NbNBr (P3m1)

The starting structure is that of NbSe2 (P-6m2), with Se replaced by equal parts of N and Br in one ordered arrangement.

VASP relaxed the cell in PBE+D3(BJ), with PBE PAW potentials (N, Br, Nb_sv), a 520 eV cutoff, Gaussian smearing of 0.1 eV.

Computing times, on virtual CPUs of a shared server
Method | k-points | One run
PBE+D3(BJ) (VASP) | 12×12×2 | 3 min on 4 CPUs
SCAN (VASP) | 12×12×2 | 38 min on 4 CPUs
One run is the wall time to compute the 12-atom cell from scratch, at fixed geometry with those k-points, plus any analysis of its bands, orbitals and charges, which differs between methods.

The density of states is a broadened average over interpolated bands, and can be 20% or more from the value at the Fermi level itself. The formation energy's elemental references include the Br2 molecule.

Trigonal, P3m1 (No. 156), with a = 3.278 Å, c = 22.089 Å
N 1a (0, 0, 0.2734), 1c (2/3, 1/3, 0.1016), 1a (0, 0, 0.2008), 1b (1/3, 2/3, 0.5328)
Br 1c (2/3, 1/3, 0.9725), 1a (0, 0, 0.6564), 1a (0, 0, 0.8263), 1b (1/3, 2/3, 0.4030)
Nb 1b (1/3, 2/3, 0.0663), 1b (1/3, 2/3, 0.2321), 1c (2/3, 1/3, 0.4945), 1b (1/3, 2/3, 0.7403)

Property | PBE+D3(BJ)
Formation energy (eV/atom) | −0.564
Volume per atom (Å³) | 17.13
Density of states within 0.4 eV of E_F (states/eV per atom) | 0.48

It has no band gap in PBE+D3(BJ), and the states at the Fermi level are mainly Nb d. Local-orbital LDA in the program SIESTA disagrees on the formation energy, giving −0.988 eV/atom.